Relaxed structures from a DFT study of B on O's site in ZnInGaO4 (R3m)

They can include metastable forms and reference structures, such as a clean host or a free molecule. Learned potentials proposed many of the starting structures, and made any amorphous part.

A periodic cell (BGa9In9O35Zn9, charge +3), relaxed in DD-RSH-CAM:
63
Lattice="-4.966 -8.6013 0 4.966 -8.6013 0 -1.6553 -4.7785 8.5883" pbc="T T T"
Zn -0.065 -11.422 0.031
Zn 0.007 -5.731 0.014
O 1.684 -12.433 0.12
Zn -3.312 -5.849 0.136
Zn -1.55 -2.797 0.135
O 1.659 -6.685 0.548
O -0.056 -15.37 0.584
O -1.684 -12.415 0.554
O -3.243 -9.586 0.584
O -0.016 -9.524 0.555
O 3.356 -9.459 0.579
O -1.621 -6.781 0.635
O 0.103 -3.795 0.636
B -2.793 -9.844 1.869
Ga -0.067 -15.113 2.433
O 1.631 -14.224 2.354
O 0.069 -11.499 2.39
O 3.209 -11.489 2.354
Ga 3.137 -9.574 2.432
O -1.701 -14.238 2.509
Ga -1.643 -12.34 2.518
O -3.101 -11.061 2.451
Ga -0.057 -9.597 2.519
O -1.895 -8.966 2.451
O 1.559 -8.599 2.509
Ga -1.694 -6.666 2.504
Ga 1.633 -6.67 2.485
O -0.029 -5.711 2.522
Ga -0.037 -3.792 2.504
Ga 1.641 -12.407 2.685
Ga 0.17 -17.299 3.728
O -1.519 -18.146 4.375
O 0.063 -15.41 4.366
O -3.285 -15.299 4.415
O -1.652 -12.373 4.443
O -4.92 -12.332 4.362
O -0.036 -9.575 4.443
O -1.707 -6.764 4.363
O 1.679 -12.431 4.532
O -3.592 -9.387 4.887
In 0.023 -5.739 5.413
In -1.644 -14.349 5.452
In -3.311 -11.457 5.54
In -1.658 -8.595 5.54
In 1.68 -8.594 5.454
In 1.676 -14.353 5.56
In -0.015 -11.452 5.58
In 3.342 -11.465 5.56
O -3.309 -13.392 6.491
O -0.011 -13.415 6.535
O 1.683 -10.475 6.537
O 0.019 -7.628 6.492
O -1.584 -4.811 6.519
In 0.109 -17.259 6.562
O -1.686 -16.22 6.573
O -1.675 -10.493 6.608
O -4.995 -10.74 6.74
O -3.122 -7.495 6.739
Zn -3.227 -13.351 8.417
Zn 0.024 -7.719 8.419
Zn -0.028 -13.359 8.531
Zn 1.628 -10.488 8.532
Zn -1.635 -4.782 8.478

A periodic cell (BGa9In9O35Zn9, charge +1), relaxed in DD-RSH-CAM:
63
Lattice="-4.966 -8.6013 0 4.966 -8.6013 0 -1.6553 -4.7785 8.5883" pbc="T T T"
Zn -3.286 -11.429 0.006
Zn -1.567 -2.907 0.002
Zn -1.641 -14.317 0.06
Zn -0.053 -11.397 0.089
Zn -3.272 -5.801 0.131
O 3.356 -9.536 0.388
O -0.014 -15.314 0.513
O -3.292 -9.499 0.467
O 1.651 -6.688 0.538
O 0.063 -3.837 0.542
O -1.672 -12.402 0.578
O -0.012 -9.492 0.592
O -1.58 -6.746 0.591
Ga 3.321 -9.634 2.22
O 3.202 -11.572 2.288
O 1.73 -14.207 2.382
O 0.073 -11.484 2.423
Ga -3.368 -9.269 2.356
Ga 0.19 -15.432 2.537
O -1.596 -14.344 2.498
Ga -1.679 -12.411 2.505
O -3.31 -11.355 2.485
Ga 0.042 -9.551 2.539
O 1.724 -8.653 2.489
Ga -1.607 -6.694 2.522
Ga 1.722 -6.698 2.5
O 0.055 -5.722 2.528
Ga 0.031 -3.798 2.496
O -1.61 -8.641 2.686
Ga 1.646 -12.415 2.755
B -0.463 -18.125 3.909
O -4.126 -9.565 4.27
O -3.295 -15.332 4.439
O -5.044 -12.37 4.434
O -1.651 -12.344 4.431
O 0.035 -15.264 4.49
O 0.083 -9.555 4.506
O -1.654 -6.665 4.451
O 1.68 -12.367 4.594
O -1.42 -18.098 4.867
In -1.627 -14.32 5.41
In 0.033 -5.71 5.44
In 1.632 -14.355 5.532
In -3.348 -11.489 5.464
In -1.53 -8.519 5.529
In -0.019 -11.43 5.588
In 1.664 -8.546 5.615
In 3.313 -11.518 5.756
In -0.029 -17.202 6.373
O -3.292 -13.371 6.485
O -1.759 -10.415 6.474
O -1.643 -4.854 6.542
O -0.024 -13.343 6.565
O 1.655 -10.462 6.63
O -3.165 -7.658 6.557
O 0.025 -7.576 6.592
O -1.776 -16.093 6.66
O -4.885 -10.707 6.711
O -0.007 -17.19 8.545
Zn -3.27 -13.367 8.454
Zn -6.574 -13.331 8.469
Zn -0.037 -13.348 8.524
Zn -1.647 -10.509 8.56

A periodic cell (BGa9In9O35Zn9, net moment 1 μB), relaxed in DD-RSH-CAM:
63
Lattice="-4.966 -8.6013 0 4.966 -8.6013 0 -1.6553 -4.7785 8.5883" pbc="T T T"
Zn -0.021 -11.414 0.013
Zn -1.688 -8.607 0.033
Zn 0.014 -5.741 0.022
Zn 3.364 -11.378 0.069
O -0.028 -15.128 0.158
O -1.697 -12.332 0.53
O 1.671 -12.335 0.505
O -3.398 -9.484 0.604
O 0.015 -9.512 0.561
O 3.384 -9.463 0.61
O -1.643 -6.692 0.57
O 1.669 -6.716 0.551
O 0.018 -3.821 0.587
Ga -0.029 -15.064 1.974
O -1.68 -14.209 2.411
O 1.665 -14.211 2.386
Ga -1.685 -12.348 2.514
Ga 1.677 -12.348 2.514
O -3.318 -11.421 2.548
O -0.004 -11.44 2.485
O 3.325 -11.426 2.501
Ga 0.003 -9.523 2.535
O -1.659 -8.614 2.498
Ga -1.685 -6.696 2.513
Ga 1.694 -6.697 2.507
O 0.012 -5.751 2.512
Ga 0.008 -3.815 2.547
Ga -3.391 -9.495 2.644
Ga 3.412 -9.489 2.643
O 1.668 -8.611 2.563
B 0.022 -16.597 3.169
O 0.032 -15.866 4.407
O -1.693 -6.72 4.446
O -3.272 -15.3 4.463
O -4.968 -12.459 4.482
O -1.64 -12.494 4.482
O 1.634 -12.483 4.466
O -0.023 -9.578 4.479
O -1.681 -18.251 4.626
O -3.25 -9.639 4.626
In 1.662 -14.417 5.491
In -0.015 -11.524 5.501
In 1.638 -8.636 5.509
In -0.004 -5.765 5.485
In -1.692 -14.398 5.567
In -3.278 -11.546 5.553
In 3.281 -11.53 5.574
In -1.644 -8.65 5.582
In 0.013 -17.357 5.825
O 0.007 -13.54 6.515
O 1.565 -10.552 6.545
O -1.67 -4.838 6.535
O -1.683 -16.264 6.618
O -3.328 -13.44 6.609
O -4.922 -10.654 6.633
O -1.613 -10.587 6.632
O -0.008 -7.64 6.574
O -3.276 -7.643 6.653
Zn 3.308 -13.322 8.478
Zn 1.511 -10.38 8.472
Zn -5.009 -16.158 8.584
Zn 0.034 -13.401 8.57
Zn -4.845 -10.42 8.569

A periodic cell (BGa9In9O35Zn9, charge -1), relaxed in DD-RSH-CAM:
63
Lattice="-4.966 -8.6013 0 4.966 -8.6013 0 -1.6553 -4.7785 8.5883" pbc="T T T"
Zn -3.349 -11.366 0.011
Zn -1.675 -8.615 0.012
Zn 0.012 -5.735 0.047
Zn 3.357 -11.368 0.066
O -0.033 -15.129 0.164
O -1.695 -12.335 0.527
O 1.672 -12.335 0.507
O -3.375 -9.478 0.534
O 0.018 -9.529 0.536
O 3.362 -9.462 0.548
O -1.646 -6.695 0.563
O 1.662 -6.725 0.553
O 0.018 -3.81 0.584
Ga -0.042 -15.12 1.992
O -1.692 -14.2 2.41
O 1.667 -14.207 2.386
Ga -1.696 -12.337 2.512
Ga 1.691 -12.342 2.512
O -3.314 -11.379 2.532
O -0.002 -11.445 2.485
O 3.324 -11.389 2.496
Ga 0.005 -9.538 2.531
O -1.611 -8.613 2.482
Ga -1.691 -6.701 2.509
Ga 1.687 -6.701 2.505
O 0.007 -5.731 2.498
Ga 0.008 -3.773 2.55
Ga 3.41 -9.385 2.639
O 1.624 -8.61 2.553
Ga -3.386 -9.391 2.663
B 0.024 -16.674 3.124
O 0.022 -15.813 4.425
O -1.678 -6.737 4.442
O -3.286 -15.32 4.456
O -4.962 -12.462 4.482
O -1.638 -12.5 4.475
O 1.636 -12.491 4.463
O -0.023 -9.6 4.493
O -1.703 -18.274 4.676
O -3.215 -9.669 4.684
In 1.644 -14.454 5.453
In -1.658 -14.445 5.503
In -0.013 -11.54 5.506
In 1.633 -8.657 5.529
In 0.001 -5.773 5.485
In -3.268 -11.562 5.574
In 3.278 -11.543 5.588
In -1.634 -8.667 5.611
In 0.017 -17.374 5.778
O 0.003 -13.547 6.494
O -1.676 -4.855 6.516
O -1.686 -16.281 6.617
O -3.302 -13.463 6.583
O -4.921 -10.664 6.645
O 1.55 -10.576 6.572
O -0.002 -7.651 6.58
O -1.594 -10.612 6.663
O -3.273 -7.659 6.654
Zn 0.024 -13.407 8.542
Zn 3.307 -13.33 8.472
Zn 1.51 -10.389 8.494
Zn -1.672 -16.202 8.587
Zn -4.859 -10.422 8.58

A periodic cell (BGa9In9O35Zn9, charge +2, net moment 1 μB), relaxed in DD-RSH-CAM:
63
Lattice="-4.966 -8.6013 0 4.966 -8.6013 0 -1.6553 -4.7785 8.5883" pbc="T T T"
Zn -1.704 -8.541 0.024
Zn 1.679 -8.525 0.034
Zn 0.002 -5.783 0.006
Zn 3.338 -5.837 0.038
Zn -0.019 -11.423 0.071
Zn -3.341 -5.827 0.089
Zn 1.774 -3.221 0.107
Zn -1.746 -3.143 0.16
B -0.003 -16.953 0.534
O -3.788 -9.09 0.542
O 3.792 -9.095 0.52
O -0.005 -15.59 0.573
O -1.549 -12.549 0.648
O 1.549 -12.516 0.616
O -0.011 -9.498 0.573
O -1.648 -6.661 0.629
O 1.654 -6.649 0.629
O 0.014 -3.863 0.596
O 3.282 -11.357 2.328
O -3.274 -11.344 2.363
O 1.735 -8.633 2.441
Ga -0.002 -9.525 2.543
O -1.734 -8.644 2.458
Ga 0.012 -3.75 2.542
O -1.581 -14.376 2.568
O 1.585 -14.346 2.573
Ga -1.623 -12.422 2.611
Ga 1.613 -12.395 2.568
O -0.014 -11.415 2.56
Ga -1.679 -6.696 2.559
Ga 1.694 -6.693 2.57
O 0.016 -5.702 2.644
Ga -3.442 -9.454 2.701
Ga 3.426 -9.481 2.7
Ga 0.006 -15.389 2.785
O -4.948 -12.265 4.441
O -3.282 -15.321 4.525
O -1.693 -12.403 4.522
O 1.672 -12.334 4.478
O 0.02 -9.459 4.517
O -1.681 -6.738 4.476
O -1.609 -18.116 4.587
O -3.379 -9.479 4.614
O -0.008 -15.34 4.672
In 0.031 -5.649 5.297
In 1.628 -14.247 5.45
In -3.316 -11.436 5.635
In -0.005 -11.422 5.56
In 3.314 -11.436 5.62
In -1.649 -8.587 5.561
In 1.662 -8.575 5.616
In -1.678 -14.289 5.679
In -0.014 -17.182 5.776
O -1.615 -4.822 6.426
O -3.377 -13.361 6.623
O 0.022 -13.329 6.635
O -1.651 -10.472 6.62
O 1.65 -10.481 6.649
O -1.695 -16.212 6.691
O -4.977 -10.507 6.709
O -3.147 -7.469 6.826
O -0.132 -7.495 6.784
Zn -1.589 -6.335 7.652

A periodic cell (BGa9In9O35Zn9, charge +3), relaxed in HSE06:
63
Lattice="-4.966 -8.6013 0 4.966 -8.6013 0 -1.6553 -4.7785 8.5883" pbc="T T T"
Zn -0.073 -11.418 0.03
Zn 0.004 -5.729 0.01
O 1.678 -12.43 0.127
Zn -3.314 -5.851 0.13
Zn -1.549 -2.794 0.13
O 1.661 -6.687 0.532
O -0.061 -15.378 0.578
O -1.692 -12.414 0.554
O -3.25 -9.582 0.583
O -0.021 -9.519 0.555
O 3.361 -9.45 0.573
O -1.62 -6.783 0.623
O 0.106 -3.795 0.624
B -2.809 -9.835 1.879
Ga -0.066 -15.13 2.439
O 1.631 -14.231 2.357
O 0.065 -11.497 2.391
O 3.215 -11.486 2.358
Ga 3.152 -9.565 2.437
O -1.7 -14.242 2.514
Ga -1.653 -12.339 2.521
O -3.12 -11.055 2.466
Ga -0.063 -9.588 2.521
O -1.91 -8.952 2.467
O 1.563 -8.598 2.514
Ga -1.691 -6.683 2.499
Ga 1.631 -6.669 2.477
O -0.028 -5.712 2.514
Ga -0.021 -3.786 2.5
Ga 1.642 -12.407 2.678
Ga 0.185 -17.307 3.694
O -1.511 -18.141 4.388
O 0.063 -15.419 4.378
O -3.284 -15.3 4.411
O -1.649 -12.371 4.447
O -4.916 -12.332 4.361
O -0.036 -9.578 4.447
O -1.704 -6.767 4.361
O 1.676 -12.429 4.537
O -3.577 -9.395 4.87
In 0.021 -5.738 5.407
In -1.643 -14.349 5.451
In -3.306 -11.46 5.542
In -1.653 -8.597 5.543
In 1.681 -8.594 5.453
In 1.676 -14.353 5.557
In -0.012 -11.455 5.593
In 3.341 -11.465 5.558
In 0.102 -17.255 6.539
O -3.312 -13.398 6.497
O -0.013 -13.423 6.548
O 0.023 -7.621 6.499
O -1.58 -4.813 6.525
O -1.699 -16.212 6.582
O -1.677 -10.492 6.62
O 1.689 -10.47 6.55
O -4.993 -10.748 6.744
O -3.115 -7.494 6.743
Zn -3.233 -13.355 8.413
Zn 0.024 -7.712 8.415
Zn -0.028 -13.362 8.53
Zn 1.631 -10.487 8.531
Zn -1.628 -4.786 8.474

A periodic cell (BGa9In9O35Zn9, charge +3), relaxed in DD-RSH-CAM:
63
Lattice="-4.966 -8.6013 0 4.966 -8.6013 0 -1.6553 -4.7785 8.5883" pbc="T T T"
Zn -0.074 -11.418 0.04
Zn 0.012 -5.734 0.015
Zn -3.314 -5.872 0.137
Zn -1.531 -2.783 0.137
O 1.687 -12.434 0.171
O 1.662 -6.687 0.549
O -0.063 -15.376 0.585
O -1.685 -12.423 0.555
O -3.23 -9.594 0.576
O -0.009 -9.52 0.555
O 3.358 -9.449 0.58
O -1.616 -6.782 0.635
O 0.106 -3.8 0.636
B -2.795 -9.844 1.86
Ga -0.07 -15.123 2.439
O 1.629 -14.24 2.354
O 0.061 -11.495 2.387
O 3.222 -11.48 2.354
O -3.105 -11.061 2.444
Ga 3.144 -9.565 2.437
O -1.897 -8.965 2.445
O -1.702 -14.241 2.515
Ga -1.65 -12.342 2.518
Ga -0.06 -9.589 2.518
O 1.561 -8.597 2.515
Ga -1.69 -6.673 2.506
Ga 1.633 -6.67 2.488
O -0.026 -5.713 2.522
Ga -0.028 -3.791 2.506
Ga 1.645 -12.409 2.627
Ga 0.156 -17.29 3.735
O -1.522 -18.141 4.376
O 0.057 -15.409 4.367
O -3.282 -15.3 4.424
O -1.66 -12.369 4.44
O -4.915 -12.328 4.365
O -0.043 -9.569 4.44
O -1.707 -6.771 4.366
O 1.678 -12.43 4.498
O -3.602 -9.381 4.9
In 0.021 -5.738 5.415
In -1.641 -14.345 5.456
In 1.672 -14.345 5.541
In -3.308 -11.452 5.548
In 3.332 -11.466 5.542
In -1.661 -8.6 5.548
In 1.678 -8.598 5.457
In -0.012 -11.454 5.553
O -3.311 -13.391 6.492
O -0.009 -13.412 6.528
O 1.681 -10.478 6.53
O 0.017 -7.626 6.493
O -1.588 -4.809 6.51
In 0.114 -17.262 6.597
O -1.683 -16.221 6.585
O -1.673 -10.494 6.608
O -5.009 -10.743 6.747
O -3.126 -7.482 6.746
Zn -3.223 -13.355 8.422
Zn 0.029 -7.722 8.423
Zn -0.02 -13.357 8.525
Zn 1.63 -10.496 8.526
Zn -1.637 -4.781 8.471

A periodic cell (BGa9In9O35Zn9, charge +5), relaxed in r2SCAN:
63
Lattice="-4.966 -8.6013 0 4.966 -8.6013 0 -1.6553 -4.7785 8.5883" pbc="T T T"
Zn 0.004 -11.474 0.014
Zn 1.54 -8.563 0.013
Zn -3.266 -5.72 0.049
Zn 3.22 -5.653 0.011
Zn -1.66 -2.988 0.039
Zn -1.519 -8.559 0.144
B 4.422 -8.253 0.113
Zn -3.281 -11.616 0.155
O 1.624 -6.671 0.539
O -1.594 -12.419 0.625
O 1.619 -12.425 0.59
O 0.024 -9.615 0.621
O -1.635 -6.672 0.603
O -0.005 -3.865 0.604
O -0.069 -15.718 0.758
O -3.224 -9.602 0.752
O 3.693 -9.209 0.794
O -1.656 -14.31 2.434
O 1.616 -14.307 2.427
O 3.264 -11.435 2.397
O 1.631 -8.617 2.425
Ga -1.7 -6.675 2.54
Ga 1.69 -6.713 2.458
Ga -0.039 -3.789 2.538
Ga -0.025 -15.144 2.615
Ga -1.634 -12.436 2.619
Ga 1.632 -12.408 2.574
O -3.304 -11.55 2.585
Ga -3.088 -9.685 2.617
Ga 0.021 -9.572 2.617
Ga 3.184 -9.594 2.612
O -1.58 -8.566 2.596
O -0.001 -11.469 2.704
O 0.006 -5.739 2.679
O -1.574 -18.099 4.447
O -3.145 -15.39 4.406
O -0.009 -15.395 4.447
O -3.425 -9.491 4.442
O -5.086 -12.345 4.514
O -1.775 -6.623 4.525
O -1.72 -12.477 4.58
O 1.722 -12.46 4.579
O 0.016 -9.477 4.578
In 0.11 -5.791 4.937
In -1.691 -14.347 5.64
In 1.572 -14.33 5.632
In -3.369 -11.464 5.6
In -0.034 -11.448 5.553
In 3.264 -11.397 5.635
In -1.684 -8.555 5.596
In 1.646 -8.566 5.642
In -0.019 -17.193 5.686
O -1.725 -10.473 6.585
O -1.684 -16.23 6.651
O -3.56 -13.438 6.661
O -0.043 -13.383 6.661
O -5.02 -10.53 6.695
O 1.633 -10.472 6.661
O -3.322 -7.589 6.697
O -0.074 -7.412 6.67
O 2.982 -13.175 7.32
Zn -5.294 -14.167 7.479
Zn -1.676 -10.511 8.53

A periodic cell (BGa9In9O35Zn9, charge +3), relaxed in r2SCAN:
63
Lattice="-4.966 -8.6013 0 4.966 -8.6013 0 -1.6553 -4.7785 8.5883" pbc="T T T"
Zn -0.083 -11.413 0.034
Zn 0.005 -5.727 0.013
Zn -3.315 -5.855 0.134
Zn -1.55 -2.793 0.133
O 1.671 -12.428 0.152
O 1.664 -6.688 0.524
O -0.065 -15.386 0.572
O -1.704 -12.409 0.554
O -3.263 -9.575 0.584
O -0.029 -9.511 0.554
O 3.364 -9.444 0.567
O -1.617 -6.788 0.61
O 0.11 -3.793 0.612
B -2.824 -9.826 1.886
Ga -0.06 -15.142 2.442
O 1.637 -14.242 2.354
O 0.057 -11.492 2.382
O 3.226 -11.486 2.354
Ga 3.164 -9.566 2.441
O -1.697 -14.244 2.511
Ga -1.662 -12.337 2.52
O -3.135 -11.049 2.476
Ga -0.066 -9.581 2.52
O -1.921 -8.943 2.475
O 1.567 -8.598 2.512
Ga -1.687 -6.7 2.495
Ga 1.636 -6.67 2.471
O -0.025 -5.712 2.508
Ga -0.004 -3.78 2.496
Ga 1.641 -12.408 2.657
Ga 0.192 -17.312 3.678
O -1.503 -18.136 4.4
O 0.061 -15.429 4.391
O -3.28 -15.301 4.402
O -1.647 -12.369 4.445
O -4.914 -12.329 4.362
O -0.036 -9.58 4.445
O -1.703 -6.77 4.363
O 1.673 -12.429 4.527
O -3.566 -9.401 4.863
In 0.02 -5.737 5.396
In -1.644 -14.351 5.451
In -3.305 -11.461 5.548
In -1.649 -8.598 5.548
In 1.681 -8.592 5.453
In 1.678 -14.355 5.555
In -0.007 -11.457 5.602
In 3.343 -11.467 5.557
In 0.098 -17.253 6.535
O -3.316 -13.404 6.498
O 0.026 -7.614 6.499
O -1.578 -4.816 6.525
O -1.711 -16.206 6.596
O -0.012 -13.43 6.559
O -1.676 -10.492 6.631
O 1.693 -10.467 6.561
O -4.99 -10.754 6.753
O -3.108 -7.493 6.753
Zn -3.245 -13.358 8.406
Zn 0.019 -7.7 8.407
Zn -0.03 -13.365 8.534
Zn 1.632 -10.482 8.535
Zn -1.623 -4.791 8.463

A periodic cell (BGa9In9O35Zn9, charge +3), relaxed in DD-RSH-CAM:
63
Lattice="-4.966 -8.6013 0 4.966 -8.6013 0 -1.6553 -4.7785 8.5883" pbc="T T T"
Zn -0.103 -11.417 0.044
Zn 0.02 -5.739 0.016
O 1.665 -12.401 0.056
Zn -3.272 -5.789 0.059
Zn -1.538 -2.859 0.156
O -3.304 -9.541 0.373
O -0.015 -9.506 0.541
O -0.13 -15.263 0.595
O -1.721 -12.442 0.588
O 1.723 -6.69 0.565
O 0.099 -3.837 0.625
O 3.396 -9.49 0.658
O -1.667 -6.702 0.681
B -0.146 -14.649 1.826
Ga -3.281 -9.587 2.214
O 1.075 -14.187 2.266
O 3.15 -11.626 2.37
O 0.022 -11.459 2.389
O -1.348 -14.364 2.451
Ga -1.641 -12.392 2.537
Ga 3.086 -9.739 2.455
Ga -0.027 -9.579 2.515
O 1.599 -8.638 2.512
Ga -1.478 -6.828 2.534
Ga 1.77 -6.725 2.475
O 0.104 -5.782 2.505
Ga 0.056 -3.863 2.527
O -3.267 -11.414 2.585
O -1.667 -8.703 2.557
Ga 1.528 -12.464 2.731
Ga 0.212 -17.083 3.759
O -1.423 -18.077 4.248
O -3.186 -15.268 4.369
O -4.985 -12.395 4.415
O -1.611 -12.447 4.444
O -1.717 -6.637 4.359
O 1.655 -12.462 4.548
O 0.011 -9.595 4.463
O 0.07 -15.589 4.799
O -3.47 -9.418 4.813
In 1.687 -8.572 5.413
In -1.612 -14.368 5.533
In -3.3 -11.454 5.498
In 3.356 -11.476 5.536
In -1.628 -8.596 5.544
In 0.033 -5.718 5.451
In 1.686 -14.365 5.611
In -0.013 -11.471 5.578
In 0.117 -17.149 6.499
O -3.295 -13.362 6.494
O 1.722 -10.464 6.47
O 0.039 -7.613 6.461
O -1.611 -4.765 6.543
O -1.798 -16.249 6.633
O 0.014 -13.4 6.593
O -1.643 -10.529 6.619
O -4.998 -10.659 6.681
O -3.022 -7.516 6.785
Zn -3.266 -13.358 8.438
Zn 1.544 -10.424 8.395
Zn 0.004 -7.666 8.422
Zn -1.66 -4.777 8.466
Zn -0.005 -13.381 8.561
